Computed properties of Li2GeWO6 (P4/m)

This crystal was built from Li2SnWO6 (P4/m; itself made from NaTaO3 by substitution) by replacing Sn by Ti, then replacing Ti by Ge.

Method
The geometry is from PBEsol (420 eV cutoff) under symmetry constraints. Single-point runs followed with the hybrid HSE06. Values from the machine-learned potential PET-MAD-S 1.6 follow a separate relaxation.

Computing times, on virtual CPUs of a shared Intel Xeon (Granite Rapids) server
Method | k-points | One run
PBEsol | 5×5×7 | 22 s on 1 CPU
r2SCAN+rVV10 | 5×5×7 | 65 s on 2 CPUs
HSE06 | 3×3×4 | 39 s on 1 CPU
PET-MAD-S 1.6 | n/a | under 1 s on 1 CPU
One run is the wall time to compute the 10-atom cell from scratch, at fixed geometry with those k-points, plus any analysis of its bands, orbitals and charges, which differs between methods.

A machine-learned potential finds that this structure, once disturbed, distorts and gains at least 84 meV per atom. The HSE06 k-mesh misses a band edge, which was reached by a step of 0.46 eV along the PBEsol bands. Spin-orbit coupling is left out of the properties listed below, though the crystal holds W.

Properties
Property | Method and value
Band gap (eV) | PBEsol gives 1.69, HSE06 gives 2.98
Formation energy (eV/atom) | PBEsol gives −1.976
Volume per atom (Å³) | PBEsol gives 10.09, PET-MAD-S 1.6 gives 10.06
Bulk modulus (GPa) | PBEsol gives 171, PET-MAD-S 1.6 gives 167
Harmonic-mean electron mass (m_e) | PBEsol gives 0.380
Shear modulus (GPa) | PBEsol gives 113, PET-MAD-S 1.6 gives 111

In PBEsol the gap is indirect; the valence edge is mainly O p; the conduction edge is mainly W d and Ge s.

Stability
At 0 K, PBEsol finds it unstable, with imaginary vibration at the zone centre (down to 196i cm⁻¹).

Structure
The crystal is tetragonal (P4/m). Its primitive cell in POSCAR format:
Li2GeWO6
1.0
5.1623 0 0
0 5.1623 0
0 0 3.7873
Li O Ge W
2 6 1 1
Direct
0 0.5 0.5
0.5 0 0.5
0.6814 0.1818 0
0.8182 0.6814 0
0.1818 0.3186 0
0.3186 0.8182 0
0 0 0.5
0.5 0.5 0.5
0 0 0
0.5 0.5 0

Li has 8 O at 2.31 to 2.58 Å; Ge has 6 O at 1.89 Å; W has 6 O at 1.89 Å.